Tetragonal Sr2CaZn3 from first principles

Sr2CaZn3 was built from Sr2CaMg3 (P4/mmm) by replacing Mg by Zn.

Structure relaxed by r2SCAN in our DFT code. Relaxed separately: PBEsol (our DFT code).

Computing times, on virtual CPUs of a shared AMD EPYC server
Method | k-points | One run
r2SCAN (our DFT code) | 9×9×3 | 39 s on 1 CPU
PBEsol (our DFT code) | 9×9×3 | 17 s on 1 CPU
OFR2 (VASP) | 9×9×3 | not given
revTPSS (VASP) | 9×9×3 | not given
HSE06 (our DFT code) | 7×7×3 | 55 s on 2 CPUs
HSE12 (our DFT code) | 7×7×3 | 63 s on 2 CPUs
One run is the wall time to compute the 6-atom cell from scratch, at fixed geometry with those k-points, plus any analysis of its bands, orbitals and charges, which differs between methods.

The plasma energy is the unscreened one, from the bands' slopes on the Fermi surface, which was sampled on a fine grid of its own, and not on the k-mesh. It is not the plasmon's energy, which is shifted by transitions between bands. Among metals that have been measured, Drude fits to optical data mostly come within 10% of such values for simple and noble metals. They are up to about 40% lower for transition metals and their compounds, and lower still for strongly correlated ones. The mean over directions is a root mean square. The resistivity is only the part that phonons cause in a perfect, ordered crystal, by the Boltzmann equation with harmonic phonons and no thermal expansion. In tests, half of 74 compounds measured 1.1 to 2 times r2SCAN's value, or 1.2 to 2.1 times PBEsol's, in part from their defects. A quarter measured more, carbides often several times as much, and a few about a third less than was computed. The mean over directions is the inverse of the mean conductivity, and is near a polycrystal's value.

{"space_group": "P4/mmm (No. 123)", "abc_angstrom": [3.813, 3.813, 11.386], "angles": [90, 90, 90], "sites": [["Zn", "1d", 0.5, 0.5, 0.5], ["Zn", "2h", 0.5, 0.5, 0.1458], ["Ca", "1a", 0, 0, 0], ["Sr", "2g", 0, 0, 0.3275]]}

At 0 K, r2SCAN finds no imaginary vibration in a supercell of 192 atoms.

Formation energy (eV/atom): r2SCAN gives −0.181, PBEsol gives −0.158
Volume per atom (Å³): r2SCAN gives 27.60, PBEsol gives 26.40
Resistivity from phonons at 300 K (mean over directions), in μΩ cm: r2SCAN gives 26.3, PBEsol gives 24.4
Drude plasma energy (mean over directions), in eV: r2SCAN gives 5.01, PBEsol gives 4.75

It has no band gap in r2SCAN, and the states at the Fermi level are mainly Zn p and Sr d. It has none in HSE06 or HSE12 either.